Relaxed structures: Hf3Zr5N8

A uniaxial stress strained Hf3Zr5N8 along [0001]. Positive strain is tensile. The atoms and the rest of the lattice relaxed, so that the only stress is the imposed one.

Hf3Zr5N8 (P-6m2), relaxed in r2SCAN (VASP):
{"group": "P-6m2", "cell": {"a": 3.167, "c": 21.848}, "sites": [["Hf", "1f", "2/3", "1/3", 0.5], ["Hf", "2i", "2/3", "1/3", 0.2505], ["N", "2h", "1/3", "2/3", 0.0631], ["N", "2h", "1/3", "2/3", 0.1896], ["N", "2h", "1/3", "2/3", 0.3118], ["N", "2h", "1/3", "2/3", 0.4389], ["Zr", "1e", "2/3", "1/3", 0], ["Zr", "2g", 0, 0, 0.1258], ["Zr", "2g", 0, 0, 0.3753]]}

Hf3Zr5N8 (P-6m2), -1.5% uniaxial strain along [0001], relaxed in r2SCAN (VASP):
{"group": "P-6m2", "cell": {"a": 3.175, "c": 21.52}, "sites": [["Hf", "1f", "2/3", "1/3", 0.5], ["Hf", "2i", "2/3", "1/3", 0.2505], ["N", "2h", "1/3", "2/3", 0.063], ["N", "2h", "1/3", "2/3", 0.1895], ["N", "2h", "1/3", "2/3", 0.3118], ["N", "2h", "1/3", "2/3", 0.4388], ["Zr", "1e", "2/3", "1/3", 0], ["Zr", "2g", 0, 0, 0.1258], ["Zr", "2g", 0, 0, 0.3753]]}

Hf3Zr5N8 (P-6m2), -1.5% uniaxial strain along [0001], relaxed in LDA (VASP):
{"group": "P-6m2", "cell": {"a": 3.139, "c": 21.245}, "sites": [["Hf", "1f", "2/3", "1/3", 0.5], ["Hf", "2i", "2/3", "1/3", 0.2505], ["N", "2h", "1/3", "2/3", 0.063], ["N", "2h", "1/3", "2/3", 0.1893], ["N", "2h", "1/3", "2/3", 0.312], ["N", "2h", "1/3", "2/3", 0.4386], ["Zr", "1e", "2/3", "1/3", 0], ["Zr", "2g", 0, 0, 0.1258], ["Zr", "2g", 0, 0, 0.3753]]}

Hf3Zr5N8 (P-6m2), -0.75% uniaxial strain along [0001], relaxed in r2SCAN (VASP):
{"group": "P-6m2", "cell": {"a": 3.171, "c": 21.684}, "sites": [["Hf", "1f", "2/3", "1/3", 0.5], ["Hf", "2i", "2/3", "1/3", 0.2505], ["N", "2h", "1/3", "2/3", 0.063], ["N", "2h", "1/3", "2/3", 0.1895], ["N", "2h", "1/3", "2/3", 0.3118], ["N", "2h", "1/3", "2/3", 0.4389], ["Zr", "1e", "2/3", "1/3", 0], ["Zr", "2g", 0, 0, 0.1258], ["Zr", "2g", 0, 0, 0.3753]]}

Hf3Zr5N8 (P-6m2), -0.75% uniaxial strain along [0001], relaxed in LDA (VASP):
{"group": "P-6m2", "cell": {"a": 3.134, "c": 21.406}, "sites": [["Hf", "1f", "2/3", "1/3", 0.5], ["Hf", "2i", "2/3", "1/3", 0.2505], ["N", "2h", "1/3", "2/3", 0.063], ["N", "2h", "1/3", "2/3", 0.1893], ["N", "2h", "1/3", "2/3", 0.312], ["N", "2h", "1/3", "2/3", 0.4387], ["Zr", "1e", "2/3", "1/3", 0], ["Zr", "2g", 0, 0, 0.1258], ["Zr", "2g", 0, 0, 0.3753]]}

Hf3Zr5N8 (P-6m2), +0.75% uniaxial strain along [0001], relaxed in r2SCAN (VASP):
{"group": "P-6m2", "cell": {"a": 3.162, "c": 22.012}, "sites": [["Hf", "1f", "2/3", "1/3", 0.5], ["Hf", "2i", "2/3", "1/3", 0.2506], ["N", "2h", "1/3", "2/3", 0.0631], ["N", "2h", "1/3", "2/3", 0.1897], ["N", "2h", "1/3", "2/3", 0.3118], ["N", "2h", "1/3", "2/3", 0.439], ["Zr", "1e", "2/3", "1/3", 0], ["Zr", "2g", 0, 0, 0.1258], ["Zr", "2g", 0, 0, 0.3753]]}

Hf3Zr5N8 (P-6m2), +0.75% uniaxial strain along [0001], relaxed in LDA (VASP):
{"group": "P-6m2", "cell": {"a": 3.124, "c": 21.73}, "sites": [["Hf", "1f", "2/3", "1/3", 0.5], ["Hf", "2i", "2/3", "1/3", 0.2505], ["N", "2h", "1/3", "2/3", 0.0631], ["N", "2h", "1/3", "2/3", 0.1895], ["N", "2h", "1/3", "2/3", 0.312], ["N", "2h", "1/3", "2/3", 0.4388], ["Zr", "1e", "2/3", "1/3", 0], ["Zr", "2g", 0, 0, 0.1258], ["Zr", "2g", 0, 0, 0.3753]]}

Hf3Zr5N8 (P-6m2), +1.5% uniaxial strain along [0001], relaxed in r2SCAN (VASP):
{"group": "P-6m2", "cell": {"a": 3.158, "c": 22.176}, "sites": [["Hf", "1f", "2/3", "1/3", 0.5], ["Hf", "2i", "2/3", "1/3", 0.2506], ["N", "2h", "1/3", "2/3", 0.0631], ["N", "2h", "1/3", "2/3", 0.1898], ["N", "2h", "1/3", "2/3", 0.3117], ["N", "2h", "1/3", "2/3", 0.439], ["Zr", "1e", "2/3", "1/3", 0], ["Zr", "2g", 0, 0, 0.1258], ["Zr", "2g", 0, 0, 0.3753]]}

Hf3Zr5N8 (P-6m2), +1.5% uniaxial strain along [0001], relaxed in LDA (VASP):
{"group": "P-6m2", "cell": {"a": 3.119, "c": 21.892}, "sites": [["Hf", "1f", "2/3", "1/3", 0.5], ["Hf", "2i", "2/3", "1/3", 0.2506], ["N", "2h", "1/3", "2/3", 0.0631], ["N", "2h", "1/3", "2/3", 0.1896], ["N", "2h", "1/3", "2/3", 0.312], ["N", "2h", "1/3", "2/3", 0.4388], ["Zr", "1e", "2/3", "1/3", 0], ["Zr", "2g", 0, 0, 0.1258], ["Zr", "2g", 0, 0, 0.3753]]}

Hf3Zr5N8 (P-6m2), +1.5% uniaxial strain along [0001], other dimensions held, relaxed in r2SCAN (VASP):
{"group": "P-6m2", "cell": {"a": 3.167, "c": 22.176}, "sites": [["Hf", "1f", "2/3", "1/3", 0.5], ["Hf", "2i", "2/3", "1/3", 0.2506], ["N", "2h", "1/3", "2/3", 0.0631], ["N", "2h", "1/3", "2/3", 0.1898], ["N", "2h", "1/3", "2/3", 0.3117], ["N", "2h", "1/3", "2/3", 0.439], ["Zr", "1e", "2/3", "1/3", 0], ["Zr", "2g", 0, 0, 0.1258], ["Zr", "2g", 0, 0, 0.3753]]}

Hf3Zr5N8 (P-6m2), +1.5% uniaxial strain along [0001], other dimensions held, relaxed in LDA (VASP):
{"group": "P-6m2", "cell": {"a": 3.129, "c": 21.892}, "sites": [["Hf", "1f", "2/3", "1/3", 0.5], ["Hf", "2i", "2/3", "1/3", 0.2505], ["N", "2h", "1/3", "2/3", 0.0631], ["N", "2h", "1/3", "2/3", 0.1896], ["N", "2h", "1/3", "2/3", 0.312], ["N", "2h", "1/3", "2/3", 0.4388], ["Zr", "1e", "2/3", "1/3", 0], ["Zr", "2g", 0, 0, 0.1258], ["Zr", "2g", 0, 0, 0.3753]]}
